Relaxed structures: GaAlAs2

One point defect at a time was put into GaAlAs2: Al-on-Ga antisite (site 2 of 4); As vacancy (site 1 of 8); As vacancy (site 6 of 8). The perfect cell has 32 atoms. Its lattice was held, and the atoms relaxed.

GaAlAs2 (Cm), relaxed in PBEsol (GPAW):
{"group": "Cm", "cell": {"a": 26.359, "b": 4.027, "c": 6.959, "beta": 94.95}, "sites": [["Al", "2a", 0.0001, 0, 0.0005], ["Al", "2a", 0.125, 0.5, 0.8755], ["Al", "2a", 0.25, 0.5, 0.2498], ["Al", "2a", 0.375, 0.5, 0.625], ["As", "2a", 0.0938, 0, 0.0306], ["As", "2a", 0.0938, 0.5, 0.532], ["As", "2a", 0.2186, 0.5, 0.9067], ["As", "2a", 0.219, 0, 0.4054], ["As", "2a", 0.3436, 0.5, 0.282], ["As", "2a", 0.344, 0, 0.7804], ["As", "2a", 0.4687, 0.5, 0.6572], ["As", "2a", 0.4689, 0, 0.1553], ["Ga", "2a", 0.125, 0, 0.3751], ["Ga", "2a", 0.25, 0, 0.75], ["Ga", "2a", 0.375, 0, 0.1251], ["Ga", "2a", 0.4999, 0, 0.4996]]}

A neutral Al-on-Ga antisite (site 2 of 4) in GaAlAs2 (Cm), 32-atom cell, relaxed in PBEsol (GPAW):
32
Lattice="-0.6067 -4.0271 6.933 0.6067 -4.0271 -6.933 13.1794 2.0136 0.0119" pbc="T T T"
As 1.225 -4.027 -4.556
Al 3.674 -4.027 -4.33
As 11.028 -4.022 -3.675
Ga 0.305 -2.012 -3.466
As 7.66 -2.014 -2.805
Al 10.112 -2.014 -2.588
As 4.294 -4.027 -1.951
Al 6.742 -4.025 -1.727
Al 6.742 -0.002 -1.727
As 0.914 -6.04 -1.076
As 0.914 -2.014 -1.077
Ga 3.371 -6.041 -0.864
Ga 3.371 -2.014 -0.865
As 10.726 -6.041 -0.202
As 10.725 -2.014 -0.207
Al 13.177 -2.014 0.009
As 7.362 -4.027 0.653
As 7.363 0 0.654
Al 9.812 -4.026 0.875
Al 9.812 -0.001 0.875
As 3.98 -6.041 1.526
As 3.98 -2.013 1.526
Ga 6.437 -6.041 1.738
Ga 6.437 -2.013 1.739
As 0.62 -4.027 2.377
Al 3.068 -4.027 2.603
As 10.421 -4.032 3.258
Ga -0.302 -2.015 3.467
As 7.046 -2.014 4.129
Ga 9.506 -2.013 4.34
As 3.688 -4.027 4.982
Al 12.571 -2.014 6.941

A neutral As vacancy (site 1 of 8) in GaAlAs2 (Cm), 32-atom cell, relaxed in PBEsol (GPAW):
31
Lattice="-0.6067 -4.0271 6.933 0.6067 -4.0271 -6.933 13.1794 2.0136 0.0119" pbc="T T T"
Al 0.645 -4.072 -6.823
As 1.093 -4.223 -4.417
Al 3.581 -4.086 -4.288
Ga 0.33 -2.075 -3.488
Ga 12.97 -4.157 -3.299
As 7.731 -2.014 -2.825
Ga 10.259 -2.128 -2.7
As 4.31 -4.036 -1.94
Al 6.777 -4.026 -1.762
As 0.937 -2.019 -1.072
As 0.85 -6.072 -1.024
Ga 3.342 -6.051 -0.882
Ga 3.406 -2.004 -0.856
As 10.78 -5.971 -0.222
As 10.751 -2.047 -0.221
Al 0.035 -4.019 0.058
Al 9.735 0.033 0.512
As 7.345 -4.027 0.642
As 7.31 0.028 0.64
Al 9.799 -4.026 0.932
As 3.866 -6.06 1.547
As 3.989 -2.016 1.547
Ga 6.367 -6.01 1.754
Ga 6.458 -2.017 1.767
As 0.52 -3.984 2.463
Al 3 -4 2.63
As 10.453 -4.003 3.294
As 7.278 -1.927 4.096
Ga 9.871 -1.74 4.208
As 3.748 -4.012 4.976
Al 6.249 -3.957 5.133

A neutral As vacancy (site 6 of 8) in GaAlAs2 (Cm), 32-atom cell, relaxed in PBEsol (GPAW):
31
Lattice="-0.6067 -4.0271 6.933 0.6067 -4.0271 -6.933 13.1794 2.0136 0.0119" pbc="T T T"
Ga 7.131 -1.966 -5.071
As 1.238 -4.047 -4.547
Al 3.7 -3.985 -4.328
As 10.974 -4.079 -3.667
Ga 13.45 -4.032 -3.443
Ga 13.37 -0.091 -3.425
Ga 9.57 -2.291 -2.545
As 4.532 -3.917 -1.999
Al 7.09 -3.746 -1.853
As 0.98 -6.022 -1.085
As 0.927 -2.036 -1.079
Ga 3.489 -5.926 -0.896
Ga 3.397 -2.022 -0.881
As 10.753 -6.052 -0.204
As 10.667 -2.074 -0.247
Al 13.132 -2.032 -0.019
As 7.4 -4.018 0.61
As 7.391 0.007 0.682
Al 9.866 -0.045 0.86
Al 9.835 -4.052 0.951
As 4.035 -6.005 1.526
As 3.961 -2 1.522
Ga 6.432 -2.042 1.703
As 0.509 -4.082 2.385
Al 2.999 -4.024 2.561
As 10.263 -4.286 3.36
As 7.11 -1.926 4.082
Ga 9.572 -2.134 4.315
As 3.662 -4.003 4.948
Al 6.045 -3.724 5.32
Al -0.567 -4.024 6.923
